Relaxed structures: CaMgCu

The amount of Au in CaMgCu was varied, by putting it in place of one Cu atom in cells of 24 and 12 atoms. In each cell the atoms and the lattice relaxed.

CaMgCu (P4/nmm), relaxed in BEEF-vdW (VASP):
{"group": "P4/nmm", "origin": 2, "cell": {"a": 4.314, "c": 7.74}, "sites": [["Ca", "2c", 0.25, 0.25, 0.6481], ["Cu", "2c", 0.25, 0.25, 0.2306], ["Mg", "2a", 0.25, 0.75, 0]]}

CaMgCu (P4/nmm), relaxed in r2SCAN+SOC (our DFT code):
{"group": "P4/nmm", "origin": 2, "cell": {"a": 4.27, "c": 7.589}, "sites": [["Ca", "2c", 0.25, 0.25, 0.6475], ["Cu", "2c", 0.25, 0.25, 0.2265], ["Mg", "2a", 0.25, 0.75, 0]]}

CaMgCu (P4/nmm), relaxed in HSE06 (our DFT code):
{"group": "P4/nmm", "origin": 2, "cell": {"a": 4.31, "c": 7.737}, "sites": [["Ca", "2c", 0.25, 0.25, 0.6479], ["Cu", "2c", 0.25, 0.25, 0.2259], ["Mg", "2a", 0.25, 0.75, 0]]}

Au substituting for Cu in CaMgCu (P4/nmm), 12.5% Au, relaxed in r2SCAN (our DFT code) (doubtful: the k-mesh, or the interpolation on it, may be too coarse):
{"group": "I4mm", "cell": {"a": 8.526, "c": 15.306}, "sites": [["Au", "2a", 0, 0, 0.3824], ["Ca", "2a", 0, 0, 0.1764], ["Ca", "2a", 0, 0, 0.6763], ["Ca", "4b", 0, 0.5, 0.1762], ["Ca", "8c", 0.2496, 0.2496, 0.8237], ["Cu", "2a", 0, 0, 0.8869], ["Cu", "4b", 0, 0.5, 0.3869], ["Cu", "8c", 0.2496, 0.2496, 0.6132], ["Mg", "8d", 0, 0.2496, 0.0003], ["Mg", "8d", 0, 0.2517, 0.5007]]}

Au substituting for Cu in CaMgCu (P4/nmm), 12.5% Au, relaxed in PBEsol (our DFT code) (doubtful: the k-mesh, or the interpolation on it, may be too coarse):
{"group": "I4mm", "cell": {"a": 8.443, "c": 15.212}, "sites": [["Au", "2a", 0, 0, 0.3814], ["Ca", "2a", 0, 0, 0.1769], ["Ca", "2a", 0, 0, 0.6768], ["Ca", "4b", 0, 0.5, 0.177], ["Ca", "8c", 0.2494, 0.2494, 0.8229], ["Cu", "2a", 0, 0, 0.8855], ["Cu", "4b", 0, 0.5, 0.3855], ["Cu", "8c", 0.2497, 0.2497, 0.6147], ["Mg", "8d", 0, 0.2496, 0.0002], ["Mg", "8d", 0, 0.2519, 0.5009]]}

Au substituting for Cu in CaMgCu (P4/nmm), 12.5% Au, relaxed in BEEF-vdW (VASP) (doubtful: the k-mesh, or the interpolation on it, may be too coarse):
{"group": "I4mm", "cell": {"a": 8.63, "c": 15.562}, "sites": [["Au", "2a", 0, 0, 0.3805], ["Ca", "2a", 0, 0, 0.1758], ["Ca", "2a", 0, 0, 0.6757], ["Ca", "4b", 0, 0.5, 0.1761], ["Ca", "8c", 0.2486, 0.2486, 0.8239], ["Cu", "2a", 0, 0, 0.8852], ["Cu", "4b", 0, 0.5, 0.3852], ["Cu", "8c", 0.2497, 0.2497, 0.615], ["Mg", "8d", 0, 0.2496, 0.0002], ["Mg", "8d", 0, 0.2521, 0.501]]}

Au substituting for Cu in CaMgCu (P4/nmm), 12.5% Au, relaxed in r2SCAN+SOC (our DFT code) (doubtful: the k-mesh, or the interpolation on it, may be too coarse):
{"group": "I4mm", "cell": {"a": 8.531, "c": 15.27}, "sites": [["Au", "2a", 0, 0, 0.3831], ["Ca", "2a", 0, 0, 0.1769], ["Ca", "2a", 0, 0, 0.6766], ["Ca", "4b", 0, 0.5, 0.1759], ["Ca", "8c", 0.2497, 0.2497, 0.3238], ["Cu", "2a", 0, 0, 0.887], ["Cu", "4b", 0, 0.5, 0.387], ["Cu", "8c", 0.2496, 0.2496, 0.6131], ["Mg", "8d", 0, 0.2496, 0.0002], ["Mg", "8d", 0, 0.2511, 0.5005]]}

Au substituting for Cu in CaMgCu (P4/nmm), 12.5% Au, relaxed in HSE06 (our DFT code) (doubtful: the k-mesh, or the interpolation on it, may be too coarse):
{"group": "I4mm", "cell": {"a": 8.62, "c": 15.531}, "sites": [["Au", "2a", 0, 0, 0.3838], ["Ca", "2a", 0, 0, 0.1772], ["Ca", "2a", 0, 0, 0.6764], ["Ca", "4b", 0, 0.5, 0.1757], ["Ca", "8c", 0.2494, 0.2494, 0.324], ["Cu", "2a", 0, 0, 0.8877], ["Cu", "4b", 0, 0.5, 0.3874], ["Cu", "8c", 0.2496, 0.2496, 0.6125], ["Mg", "8d", 0, 0.2496, 0.0003], ["Mg", "8d", 0, 0.251, 0.5004]]}

Au substituting for Cu in CaMgCu (P4/nmm), 25% Au, relaxed in r2SCAN (our DFT code):
12
Lattice="4.3109 4.3109 0 4.3109 -4.3109 0 -4.3109 0 -7.5289" pbc="T T T"
Mg -2.155 -2.143 -7.514
Mg -4.299 0 -7.514
Mg -0.012 0 -7.514
Mg -2.155 2.143 -7.514
Cu 0 -2.155 -5.836
Cu 0 2.155 -5.836
Ca -2.155 0 -4.867
Ca 2.155 0 -4.87
Ca 4.311 -2.155 -2.66
Ca 4.311 2.155 -2.66
Au 6.466 0 -1.753
Cu 2.155 0 -1.69

Au substituting for Cu in CaMgCu (P4/nmm), 25% Au, relaxed in PBEsol (our DFT code):
12
Lattice="4.2737 4.2737 0 4.2737 -4.2737 0 -4.2737 0 -7.4766" pbc="T T T"
Mg -2.137 -2.124 -7.46
Mg -4.261 0 -7.46
Mg -0.013 0 -7.46
Mg -2.137 2.124 -7.46
Cu 0 -2.137 -5.777
Cu 0 2.137 -5.777
Ca -2.137 0 -4.829
Ca 2.137 0 -4.829
Ca 4.274 -2.137 -2.652
Ca 4.274 2.137 -2.652
Au 6.411 0 -1.758
Cu 2.137 0 -1.698

Au substituting for Cu in CaMgCu (P4/nmm), 25% Au, relaxed in BEEF-vdW (VASP):
12
Lattice="4.3612 4.3612 0 4.3612 -4.3612 0 -4.3612 0 -7.671" pbc="T T T"
Mg -2.181 -2.166 -7.652
Mg -4.346 0 -7.652
Mg -0.015 0 -7.652
Mg -2.181 2.166 -7.652
Cu 0 -2.181 -5.914
Cu 0 2.181 -5.914
Ca -2.181 0 -4.972
Ca 2.181 0 -4.97
Ca 4.361 -2.181 -2.706
Ca 4.361 2.181 -2.706
Cu 2.181 0 -1.756
Au 6.542 0 -1.819

Au substituting for Cu in CaMgCu (P4/nmm), 25% Au, relaxed in r2SCAN+SOC (our DFT code):
12
Lattice="4.3079 4.3079 0 4.3079 -4.3079 0 -4.3079 0 -7.5205" pbc="T T T"
Mg -2.154 -2.146 -7.509
Mg -4.3 0 -7.509
Mg -0.008 0 -7.509
Mg -2.154 2.146 -7.509
Cu 0 -2.154 -5.831
Cu 0 2.154 -5.831
Ca -2.154 0 -4.858
Ca 2.154 0 -4.864
Ca 4.308 -2.154 -2.655
Ca 4.308 2.154 -2.655
Cu 2.154 0 -1.688
Au 6.462 0 -1.746

Au substituting for Cu in CaMgCu (P4/nmm), 25% Au, relaxed in HSE06 (our DFT code):
12
Lattice="4.3494 4.3494 0 4.3494 -4.3494 0 -4.3494 0 -7.6412" pbc="T T T"
Mg -2.175 -2.167 -7.632
Mg -4.342 0 -7.632
Mg -0.008 0 -7.632
Mg -2.175 2.167 -7.632
Cu 0 -2.175 -5.927
Cu 0 2.175 -5.927
Ca -2.175 0 -4.93
Ca 2.175 0 -4.948
Ca 4.349 -2.175 -2.694
Ca 4.349 2.175 -2.694
Au 6.524 0 -1.767
Cu 2.175 0 -1.717
